Relaxed structures: TaMo3CN

In TaMo3CN, every Mo atom was replaced by Ti, V or Nb. Each began in the structure of TaMo3CN, and the atoms and the lattice relaxed within its symmetry.

TaTi3CN (Cm), relaxed in PBEsol:
{"group": "Cm", "cell": {"a": 9.698, "b": 3.038, "c": 5.27, "beta": 100.08}, "sites": [["C", "2a", 0.0015, 0.5, 0.4989], ["N", "2a", 0.0033, 0, 0.0024], ["Ta", "2a", 0.3762, 0.5, 0.6305], ["Ti", "2a", 0.1176, 0, 0.3682], ["Ti", "2a", 0.1187, 0.5, 0.8747], ["Ti", "2a", 0.3826, 0, 0.1253]]}

TaV3CN (Cm), relaxed in PBEsol:
{"group": "Cm", "cell": {"a": 10.405, "b": 2.935, "c": 5.049, "beta": 118.76}, "sites": [["C", "2a", 0.0055, 0.5, 0.5009], ["N", "2a", 0.0032, 0, 0.0075], ["Ta", "2a", 0.367, 0.5, 0.5375], ["V", "2a", 0.121, 0, 0.4505], ["V", "2a", 0.1238, 0.5, 0.956], ["V", "2a", 0.3796, 0, 0.0474]]}

TaNb3CN (Cm), unstable to distortion according to a learned potential, relaxed in PBEsol:
{"group": "Cm", "cell": {"a": 9.993, "b": 3.08, "c": 5.354, "beta": 98.4}, "sites": [["C", "2a", 0.4994, 0, 0.5016], ["N", "2a", 0.0001, 0, 0.9976], ["Nb", "2a", 0.1227, 0, 0.3659], ["Nb", "2a", 0.1243, 0.5, 0.8703], ["Nb", "2a", 0.3765, 0, 0.13], ["Ta", "2a", 0.3769, 0.5, 0.6346]]}

TaNb3CN (Cm), held on the lattice of TaMo3CN, relaxed in r2SCAN:
{"group": "Cm", "cell": {"a": 10.046, "b": 2.942, "c": 5.167, "beta": 99.8}, "sites": [["C", "2a", 0.0004, 0.5, 0.499], ["N", "2a", 0.0001, 0, 0.0018], ["Nb", "2a", 0.1288, 0.5, 0.8745], ["Nb", "2a", 0.3712, 0, 0.1254], ["Nb", "2a", 0.3736, 0.5, 0.628], ["Ta", "2a", 0.1259, 0, 0.3713]]}

TaNb3CN (Cm), held on the lattice of TaMo3CN, relaxed in PBEsol:
{"group": "Cm", "cell": {"a": 9.923, "b": 2.943, "c": 5.15, "beta": 100.09}, "sites": [["C", "2a", 0.0002, 0.5, 0.4989], ["N", "2a", 0.4999, 0.5, 0.0016], ["Nb", "2a", 0.1275, 0.5, 0.8759], ["Nb", "2a", 0.3721, 0, 0.1238], ["Nb", "2a", 0.3739, 0.5, 0.6272], ["Ta", "2a", 0.1263, 0, 0.3727]]}
